Relaxed structures: Mg2RhSi

Films of Mg2RhSi with (10-10) faces were cut to different thicknesses. Each has the bulk's composition, and bare surfaces. Indices refer to the conventional cell of the ordered crystal (P63/mmc). The in-plane lattice was held at the bulk's, and all atoms relaxed.

Mg2RhSi (P63/mmc), relaxed in r2SCAN:
{"group": "P6_3/mmc", "cell": {"a": 4.165, "c": 8.879}, "sites": [["Mg", "4f", "1/3", "2/3", 0.586], ["Rh", "2c", "1/3", "2/3", 0.25], ["Si", "2b", 0, 0, 0.25]]}

Mg2RhSi (P63/mmc), relaxed in PBEsol:
{"group": "P6_3/mmc", "cell": {"a": 4.16, "c": 8.803}, "sites": [["Mg", "4f", "1/3", "2/3", 0.5846], ["Rh", "2c", "1/3", "2/3", 0.25], ["Si", "2b", 0, 0, 0.25]]}

The (10-10) surface of Mg2RhSi (P63/mmc), 3.6 Å film, relaxed in r2SCAN:
8
Lattice="4.165 0 0 0 8.8793 0 0 0 15.4013" pbc="T T F"
Mg 0 0.285 6.357
Mg 0 4.154 6.357
Si 2.082 6.659 6.641
Rh 0 6.659 7.282
Rh 0 2.22 8.119
Si 2.082 2.22 8.76
Mg 0 4.725 9.044
Mg 0 8.594 9.044

The (10-10) surface of Mg2RhSi (P63/mmc), 3.6 Å film, relaxed in PBEsol:
8
Lattice="4.1604 0 0 0 8.8031 0 0 0 15.4013" pbc="T T F"
Mg 0 0.29 6.352
Mg 0 4.111 6.352
Si 2.08 6.602 6.625
Rh 0 6.602 7.274
Rh 0 2.201 8.127
Si 2.08 2.201 8.777
Mg 0 4.692 9.049
Mg 0 8.513 9.049

The (10-10) surface of Mg2RhSi (P63/mmc), 7.2 Å film, relaxed in r2SCAN:
16
Lattice="4.165 0 0 0 8.8793 0 0 0 19.0033" pbc="T T F"
Mg 0 4.913 6.583
Mg 0 8.406 6.583
Rh 0 2.22 6.795
Si 2.082 6.659 7.514
Si 2.082 2.22 7.793
Rh 0 6.659 8.755
Mg 0 0.831 9.091
Mg 0 3.608 9.091
Mg 2.082 5.271 9.913
Mg 2.082 8.048 9.913
Rh 2.082 2.22 10.248
Si 0 6.659 11.211
Si 0 2.22 11.489
Rh 2.082 6.659 12.208
Mg 2.082 0.473 12.42
Mg 2.082 3.966 12.42

The (10-10) surface of Mg2RhSi (P63/mmc), 7.2 Å film, relaxed in PBEsol:
16
Lattice="4.1604 0 0 0 8.8031 0 0 0 19.0033" pbc="T T F"
Mg 0 4.882 6.555
Mg 0 8.323 6.555
Rh 0 2.201 6.779
Si 2.08 6.602 7.555
Si 2.08 2.201 7.769
Rh 0 6.602 8.784
Mg 0 0.799 9.056
Mg 0 3.602 9.056
Mg 2.08 5.201 9.948
Mg 2.08 8.004 9.948
Rh 2.08 2.201 10.22
Si 0 6.602 11.234
Si 0 2.201 11.449
Rh 2.08 6.602 12.224
Mg 2.08 0.48 12.449
Mg 2.08 3.921 12.449

The (10-10) surface of Mg2RhSi (P63/mmc), 10.8 Å film, relaxed in r2SCAN:
24
Lattice="4.165 0 0 0 8.8793 0 0 0 22.6052" pbc="T T F"
Mg 0 4.917 6.533
Mg 0 8.402 6.533
Rh 0 2.22 6.698
Si 2.082 2.22 7.703
Si 2.082 6.659 7.659
Rh 0 6.659 8.761
Mg 0 0.822 9.009
Mg 0 3.618 9.009
Mg 2.082 5.21 10.077
Mg 2.082 8.109 10.077
Rh 2.082 2.22 10.159
Si 0 6.659 11.165
Si 0 2.22 11.44
Rh 2.082 6.659 12.446
Mg 2.082 0.77 12.528
Mg 2.082 3.669 12.528
Mg 0 5.261 13.596
Mg 0 8.058 13.596
Rh 0 2.22 13.844
Si 2.082 2.22 14.946
Si 2.082 6.659 14.902
Rh 0 6.659 15.908
Mg 0 0.477 16.072
Mg 0 3.962 16.072

The (10-10) surface of Mg2RhSi (P63/mmc), 10.8 Å film, relaxed in PBEsol:
24
Lattice="4.1604 0 0 0 8.8031 0 0 0 22.6052" pbc="T T F"
Mg 0 4.882 6.517
Mg 0 8.323 6.517
Rh 0 2.201 6.7
Si 2.08 2.201 7.701
Si 2.08 6.602 7.674
Rh 0 6.602 8.781
Mg 0 0.793 8.999
Mg 0 3.609 8.999
Mg 2.08 5.153 10.084
Mg 2.08 8.052 10.084
Rh 2.08 2.201 10.152
Si 0 6.602 11.179
Si 0 2.201 11.426
Mg 2.08 0.751 12.521
Mg 2.08 3.65 12.521
Rh 2.08 6.602 12.454
Mg 0 5.194 13.606
Mg 0 8.011 13.606
Rh 0 2.201 13.825
Si 2.08 2.201 14.931
Si 2.08 6.602 14.904
Rh 0 6.602 15.906
Mg 0 0.48 16.088
Mg 0 3.921 16.088
